Relaxed structures: Sr4MoO6

In Sr4MoO6, one Sr atom in 16 (6-fold site) was replaced by K or In. All runs used one cell of 44 atoms, in which the atoms and the lattice relaxed.

Sr4MoO6 (R-3c), spin-polarized, relaxed in r2SCAN:
{"group": "R-3c", "cell": {"a": 9.825, "c": 11.923}, "sites": [["Mo", "6b", 0, 0, 0], ["O", "36f", 0.0262, 0.1833, 0.4007], ["Sr", "6a", 0, 0, 0.25], ["Sr", "18e", 0, 0.3617, 0.25]]}

Sr4MoO6 (R-3c), spin-polarized, relaxed in PBEsol:
{"group": "R-3c", "cell": {"a": 9.737, "c": 11.853}, "sites": [["Mo", "6b", 0, 0, 0], ["O", "36f", 0.0254, 0.1831, 0.4007], ["Sr", "6a", 0, 0, 0.25], ["Sr", "18e", 0, 0.3617, 0.25]]}

K substituting for Sr (6-fold site) in Sr4MoO6 (R-3c), 1 in 16, spin-polarized, relaxed in r2SCAN:
{"group": "R32", "cell": {"a": 9.798, "c": 23.972}, "sites": [["K", "3a", 0, 0, 0], ["Mo", "6c", 0, 0, 0.1244], ["Mo", "6c", 0, 0, 0.3745], ["O", "18f", 0.0252, 0.1809, 0.174], ["O", "18f", 0.0266, 0.8451, 0.9196], ["O", "18f", 0.027, 0.8413, 0.4248], ["O", "18f", 0.0295, 0.1869, 0.6758], ["Sr", "3b", 0, 0, 0.5], ["Sr", "6c", 0, 0, 0.2501], ["Sr", "9d", 0, 0.6407, 0], ["Sr", "9e", 0, 0.6407, 0.5], ["Sr", "18f", 0.0019, 0.3628, 0.2509]]}

K substituting for Sr (6-fold site) in Sr4MoO6 (R-3c), 1 in 16, spin-polarized, relaxed in PBEsol:
{"group": "R32", "cell": {"a": 9.706, "c": 23.836}, "sites": [["K", "3a", 0, 0, 0], ["Mo", "6c", 0, 0, 0.1247], ["Mo", "6c", 0, 0, 0.3747], ["O", "18f", 0.0253, 0.1825, 0.175], ["O", "18f", 0.0255, 0.8429, 0.4241], ["O", "18f", 0.0258, 0.8419, 0.9205], ["O", "18f", 0.0267, 0.1839, 0.6747], ["Sr", "3b", 0, 0, 0.5], ["Sr", "6c", 0, 0, 0.2499], ["Sr", "9d", 0, 0.6433, 0], ["Sr", "9e", 0, 0.6393, 0.5], ["Sr", "18f", 0.0014, 0.3624, 0.7497]]}

In substituting for Sr (6-fold site) in Sr4MoO6 (R-3c), 1 in 16, spin-polarized, relaxed in r2SCAN:
{"group": "R32", "cell": {"a": 9.818, "c": 23.653}, "sites": [["In", "3a", 0, 0, 0], ["Mo", "6c", 0, 0, 0.1234], ["Mo", "6c", 0, 0, 0.3746], ["O", "18f", 0.0203, 0.8379, 0.4248], ["O", "18f", 0.0225, 0.1803, 0.6749], ["O", "18f", 0.0266, 0.8512, 0.9334], ["O", "18f", 0.0274, 0.1856, 0.1741], ["Sr", "3b", 0, 0, 0.5], ["Sr", "6c", 0, 0, 0.2488], ["Sr", "9d", 0, 0.6404, 0], ["Sr", "9e", 0, 0.6375, 0.5], ["Sr", "18f", 0.0006, 0.3629, 0.7487]]}

In substituting for Sr (6-fold site) in Sr4MoO6 (R-3c), 1 in 16, spin-polarized, relaxed in PBEsol:
{"group": "R32", "cell": {"a": 9.725, "c": 23.575}, "sites": [["In", "3b", 0, 0, 0.5], ["Mo", "6c", 0, 0, 0.1252], ["Mo", "6c", 0, 0, 0.376], ["O", "18f", 0.021, 0.8378, 0.925], ["O", "18f", 0.023, 0.1813, 0.175], ["O", "18f", 0.0239, 0.8493, 0.4319], ["O", "18f", 0.0252, 0.1839, 0.674], ["Sr", "3a", 0, 0, 0], ["Sr", "6c", 0, 0, 0.2506], ["Sr", "9d", 0, 0.6381, 0], ["Sr", "9e", 0, 0.6404, 0.5], ["Sr", "18f", 0.0005, 0.3628, 0.2485]]}
